Relaxed structures: C5H10N2Te2

Hydrostatic pressure was applied to C5H10N2Te2. The atoms and the lattice relaxed at each pressure.

C5H10N2Te2 (C2/c), relaxed in r2SCAN+D3(BJ):
{"group": "C2/c", "cell": {"a": 10.624, "b": 9.785, "c": 7.834, "beta": 90.78}, "sites": [["C", "4e", 0, 0.3955, 0.25], ["C", "8f", 0.0065, 0.2526, 0.5017], ["C", "8f", 0.1749, 0.2419, 0.1951], ["H", "8f", 0.05, 0.2003, 0.9039], ["H", "8f", 0.067, 0.4595, 0.3207], ["H", "8f", 0.0684, 0.3291, 0.5594], ["H", "8f", 0.2199, 0.1816, 0.0968], ["H", "8f", 0.2404, 0.314, 0.2544], ["N", "8f", 0.0691, 0.314, 0.1274], ["Te", "8f", 0.1384, 0.092, 0.4068]]}

C5H10N2Te2 (C2/c), relaxed in rVV10:
{"group": "C2/c", "cell": {"a": 10.726, "b": 9.766, "c": 7.867, "beta": 91.38}, "sites": [["C", "4e", 0, 0.399, 0.25], ["C", "8f", 0.0078, 0.2551, 0.5034], ["C", "8f", 0.1745, 0.2442, 0.1941], ["H", "8f", 0.0478, 0.2022, 0.9019], ["H", "8f", 0.0674, 0.4635, 0.3209], ["H", "8f", 0.0712, 0.3314, 0.5602], ["H", "8f", 0.219, 0.1837, 0.0958], ["H", "8f", 0.2396, 0.3163, 0.256], ["N", "8f", 0.0681, 0.3163, 0.1268], ["Te", "8f", 0.1395, 0.0891, 0.4077]]}

C5H10N2Te2 (C2/c), relaxed in r2SCAN+D4:
{"group": "C2/c", "cell": {"a": 10.485, "b": 10.195, "c": 7.845, "beta": 91.0}, "sites": [["C", "4e", 0, 0.3804, 0.25], ["C", "8f", 0.0069, 0.2424, 0.5009], ["C", "8f", 0.178, 0.2341, 0.1949], ["H", "8f", 0.0504, 0.1908, 0.9063], ["H", "8f", 0.0681, 0.4417, 0.3206], ["H", "8f", 0.0691, 0.3154, 0.5602], ["H", "8f", 0.2244, 0.1774, 0.0965], ["H", "8f", 0.2433, 0.3041, 0.2548], ["N", "8f", 0.0698, 0.3021, 0.1277], ["Te", "8f", 0.142, 0.0893, 0.4052]]}

C5H10N2Te2 (C2/c), at 2 GPa, relaxed in r2SCAN+D3(BJ):
{"group": "C2/c", "cell": {"a": 10.181, "b": 9.364, "c": 7.608, "beta": 90.56}, "sites": [["C", "4e", 0, 0.4065, 0.25], ["C", "8f", 0.0061, 0.2583, 0.5092], ["C", "8f", 0.181, 0.2434, 0.1949], ["H", "8f", 0.053, 0.2053, 0.8923], ["H", "8f", 0.0697, 0.473, 0.3232], ["H", "8f", 0.0713, 0.3384, 0.5662], ["H", "8f", 0.227, 0.1787, 0.0947], ["H", "8f", 0.2497, 0.1826, 0.7443], ["N", "8f", 0.0727, 0.3215, 0.1241], ["Te", "8f", 0.1401, 0.089, 0.4119]]}

C5H10N2Te2 (C2/c), at 2 GPa, relaxed in rVV10:
{"group": "C2/c", "cell": {"a": 10.287, "b": 9.38, "c": 7.678, "beta": 90.8}, "sites": [["C", "4e", 0, 0.4097, 0.25], ["C", "8f", 0.0064, 0.261, 0.5096], ["C", "8f", 0.1805, 0.2457, 0.1945], ["H", "8f", 0.0521, 0.2082, 0.8916], ["H", "8f", 0.0696, 0.4766, 0.323], ["H", "8f", 0.0728, 0.3408, 0.5651], ["H", "8f", 0.2263, 0.1806, 0.0948], ["H", "8f", 0.2492, 0.3195, 0.2571], ["N", "8f", 0.0721, 0.3238, 0.1241], ["Te", "8f", 0.1402, 0.0868, 0.4127]]}

C5H10N2Te2 (C2/c), at 4 GPa, relaxed in r2SCAN+D3(BJ):
{"group": "C2/c", "cell": {"a": 9.96, "b": 9.123, "c": 7.48, "beta": 90.81}, "sites": [["C", "4e", 0, 0.413, 0.25], ["C", "8f", 0.0073, 0.2612, 0.513], ["C", "8f", 0.1835, 0.2442, 0.1949], ["H", "8f", 0.0525, 0.2079, 0.8858], ["H", "8f", 0.0714, 0.4812, 0.3247], ["H", "8f", 0.0752, 0.343, 0.5694], ["H", "8f", 0.2299, 0.1772, 0.0934], ["H", "8f", 0.245, 0.1808, 0.7427], ["N", "8f", 0.0739, 0.326, 0.1221], ["Te", "8f", 0.1404, 0.0863, 0.4136]]}

C5H10N2Te2 (C2/c), at 4 GPa, relaxed in rVV10:
{"group": "C2/c", "cell": {"a": 10.057, "b": 9.181, "c": 7.541, "beta": 91.08}, "sites": [["C", "4e", 0, 0.4146, 0.25], ["C", "8f", 0.0075, 0.2629, 0.5137], ["C", "8f", 0.1832, 0.2456, 0.1945], ["H", "8f", 0.0518, 0.2098, 0.8851], ["H", "8f", 0.0714, 0.4828, 0.3245], ["H", "8f", 0.0764, 0.344, 0.5692], ["H", "8f", 0.2294, 0.1786, 0.0936], ["H", "8f", 0.2459, 0.1798, 0.7412], ["N", "8f", 0.0734, 0.3271, 0.122], ["Te", "8f", 0.1404, 0.0841, 0.4141]]}

C5H10N2Te2 (C2/c), at 6 GPa, relaxed in r2SCAN+D3(BJ):
{"group": "C2/c", "cell": {"a": 9.77, "b": 8.977, "c": 7.388, "beta": 90.94}, "sites": [["C", "4e", 0, 0.417, 0.25], ["C", "8f", 0.008, 0.263, 0.5157], ["C", "8f", 0.1858, 0.244, 0.1951], ["H", "8f", 0.0527, 0.2102, 0.881], ["H", "8f", 0.0728, 0.486, 0.3259], ["H", "8f", 0.078, 0.3459, 0.5712], ["H", "8f", 0.2326, 0.1754, 0.0927], ["H", "8f", 0.2408, 0.1808, 0.7412], ["N", "8f", 0.0753, 0.3286, 0.1208], ["Te", "8f", 0.1401, 0.0842, 0.4147]]}

C5H10N2Te2 (C2/c), at 6 GPa, relaxed in rVV10:
{"group": "C2/c", "cell": {"a": 9.858, "b": 9.056, "c": 7.448, "beta": 91.19}, "sites": [["C", "4e", 0, 0.4184, 0.25], ["C", "8f", 0.0083, 0.2648, 0.5161], ["C", "8f", 0.1856, 0.2454, 0.1946], ["H", "8f", 0.0518, 0.2123, 0.8803], ["H", "8f", 0.0728, 0.4873, 0.3257], ["H", "8f", 0.0795, 0.3467, 0.5706], ["H", "8f", 0.232, 0.1768, 0.0927], ["H", "8f", 0.2412, 0.1801, 0.7402], ["N", "8f", 0.0749, 0.3298, 0.1207], ["Te", "8f", 0.1403, 0.0826, 0.4149]]}

C5H10N2Te2 (C2/c), at 6 GPa, relaxed in r2SCAN+D4:
{"group": "C2/c", "cell": {"a": 9.788, "b": 8.995, "c": 7.398, "beta": 90.9}, "sites": [["C", "4e", 0, 0.4166, 0.25], ["C", "8f", 0.0078, 0.2629, 0.5154], ["C", "8f", 0.1856, 0.244, 0.1951], ["H", "8f", 0.0528, 0.2101, 0.8814], ["H", "8f", 0.0726, 0.4855, 0.3257], ["H", "8f", 0.0777, 0.3457, 0.571], ["H", "8f", 0.2324, 0.1756, 0.0928], ["H", "8f", 0.2412, 0.1809, 0.7413], ["N", "8f", 0.0752, 0.3284, 0.1209], ["Te", "8f", 0.14, 0.0845, 0.4146]]}
